Relaxed structures: TiGeSi

In TiGeSi at 8 GPa, every Ti atom was replaced by Zr, Hf or Ta. Each began in the structure of TiGeSi, and the atoms and the lattice relaxed at 8 GPa within its symmetry.

TiGeSi (P2), at 8 GPa, relaxed in r2SCAN (VASP) (doubtful: the result may have an error that comes from the set-up or the analysis):
{"group": "P2", "cell": {"a": 4.808, "b": 8.246, "c": 4.901, "beta": 119.32}, "sites": [["Ge", "1a", 0, 0.1684, 0], ["Ge", "1b", 0, 0.9099, 0.5], ["Ge", "1c", 0.5, 0.6632, 0], ["Ge", "1d", 0.5, 0.0867, 0.5], ["Si", "1a", 0, 0.8338, 0], ["Si", "1b", 0, 0.5802, 0.5], ["Si", "1c", 0.5, 0.3395, 0], ["Si", "1d", 0.5, 0.416, 0.5], ["Ti", "1a", 0, 0.5003, 0], ["Ti", "1b", 0, 0.254, 0.5], ["Ti", "1c", 0.5, 0.9999, 0], ["Ti", "1d", 0.5, 0.7481, 0.5]]}

ZrGeSi (P2), at 8 GPa, relaxed in r2SCAN (VASP) (doubtful: the result may have an error that comes from the set-up or the analysis):
{"group": "P2", "cell": {"a": 5.08, "b": 8.625, "c": 5.147, "beta": 119.53}, "sites": [["Ge", "1a", 0, 0.1592, 0], ["Ge", "1b", 0, 0.9034, 0.5], ["Ge", "1c", 0.5, 0.6561, 0], ["Ge", "1d", 0.5, 0.0942, 0.5], ["Si", "1a", 0, 0.8422, 0], ["Si", "1b", 0, 0.5894, 0.5], ["Si", "1c", 0.5, 0.3456, 0], ["Si", "1d", 0.5, 0.4081, 0.5], ["Zr", "1a", 0, 0.4999, 0], ["Zr", "1b", 0, 0.2535, 0.5], ["Zr", "1c", 0.5, 0.9997, 0], ["Zr", "1d", 0.5, 0.7488, 0.5]]}

ZrGeSi (P2), at 8 GPa, relaxed in PBE (GPAW) (doubtful: the result may have an error that comes from the set-up or the analysis):
{"group": "P2", "cell": {"a": 5.083, "b": 8.631, "c": 5.163, "beta": 119.48}, "sites": [["Ge", "1a", 0, 0.161, 0], ["Ge", "1b", 0, 0.9054, 0.5], ["Ge", "1c", 0.5, 0.6579, 0], ["Ge", "1d", 0.5, 0.0921, 0.5], ["Si", "1a", 0, 0.8401, 0], ["Si", "1b", 0, 0.5876, 0.5], ["Si", "1c", 0.5, 0.3436, 0], ["Si", "1d", 0.5, 0.4099, 0.5], ["Zr", "1a", 0, 0.5001, 0], ["Zr", "1b", 0, 0.2539, 0.5], ["Zr", "1c", 0.5, 0.9999, 0], ["Zr", "1d", 0.5, 0.7484, 0.5]]}

HfGeSi (P2), at 8 GPa, relaxed in r2SCAN (VASP) (doubtful: the result may have an error that comes from the set-up or the analysis):
{"group": "P2", "cell": {"a": 5.016, "b": 8.547, "c": 5.094, "beta": 119.42}, "sites": [["Ge", "1a", 0, 0.16, 0], ["Ge", "1b", 0, 0.9042, 0.5], ["Ge", "1c", 0.5, 0.6568, 0], ["Ge", "1d", 0.5, 0.0935, 0.5], ["Hf", "1a", 0, 0.4999, 0], ["Hf", "1b", 0, 0.254, 0.5], ["Hf", "1c", 0.5, 0.9997, 0], ["Hf", "1d", 0.5, 0.7484, 0.5], ["Si", "1a", 0, 0.8412, 0], ["Si", "1b", 0, 0.5885, 0.5], ["Si", "1c", 0.5, 0.3448, 0], ["Si", "1d", 0.5, 0.409, 0.5]]}

HfGeSi (P2), at 8 GPa, relaxed in PBE (GPAW) (doubtful: the result may have an error that comes from the set-up or the analysis):
{"group": "P2", "cell": {"a": 5.047, "b": 8.588, "c": 5.136, "beta": 119.39}, "sites": [["Ge", "1a", 0, 0.1605, 0], ["Ge", "1b", 0, 0.9053, 0.5], ["Ge", "1c", 0.5, 0.6576, 0], ["Ge", "1d", 0.5, 0.0925, 0.5], ["Hf", "1a", 0, 0.5001, 0], ["Hf", "1b", 0, 0.2546, 0.5], ["Hf", "1c", 0.5, 0.9999, 0], ["Hf", "1d", 0.5, 0.748, 0.5], ["Si", "1a", 0, 0.8402, 0], ["Si", "1b", 0, 0.5879, 0.5], ["Si", "1c", 0.5, 0.3436, 0], ["Si", "1d", 0.5, 0.4098, 0.5]]}

TaGeSi (P2), at 8 GPa, relaxed in r2SCAN (VASP) (doubtful: the result may have an error that comes from the set-up or the analysis):
{"group": "P2", "cell": {"a": 4.802, "b": 8.498, "c": 4.945, "beta": 118.99}, "sites": [["Ge", "1a", 0, 0.1559, 0], ["Ge", "1b", 0, 0.8986, 0.5], ["Ge", "1c", 0.5, 0.6524, 0], ["Ge", "1d", 0.5, 0.0987, 0.5], ["Si", "1a", 0, 0.8451, 0], ["Si", "1b", 0, 0.5916, 0.5], ["Si", "1c", 0.5, 0.3494, 0], ["Si", "1d", 0.5, 0.406, 0.5], ["Ta", "1a", 0, 0.4991, 0], ["Ta", "1b", 0, 0.2579, 0.5], ["Ta", "1c", 0.5, 0.9985, 0], ["Ta", "1d", 0.5, 0.7467, 0.5]]}

TaGeSi (P2), at 8 GPa, relaxed in PBE (GPAW) (doubtful: the result may have an error that comes from the set-up or the analysis):
{"group": "P2", "cell": {"a": 4.836, "b": 8.474, "c": 4.996, "beta": 118.83}, "sites": [["Ge", "1a", 0, 0.1576, 0], ["Ge", "1b", 0, 0.9012, 0.5], ["Ge", "1c", 0.5, 0.6541, 0], ["Ge", "1d", 0.5, 0.0967, 0.5], ["Si", "1a", 0, 0.8426, 0], ["Si", "1b", 0, 0.5902, 0.5], ["Si", "1c", 0.5, 0.347, 0], ["Si", "1d", 0.5, 0.4081, 0.5], ["Ta", "1a", 0, 0.499, 0], ["Ta", "1b", 0, 0.2581, 0.5], ["Ta", "1c", 0.5, 0.9986, 0], ["Ta", "1d", 0.5, 0.7468, 0.5]]}
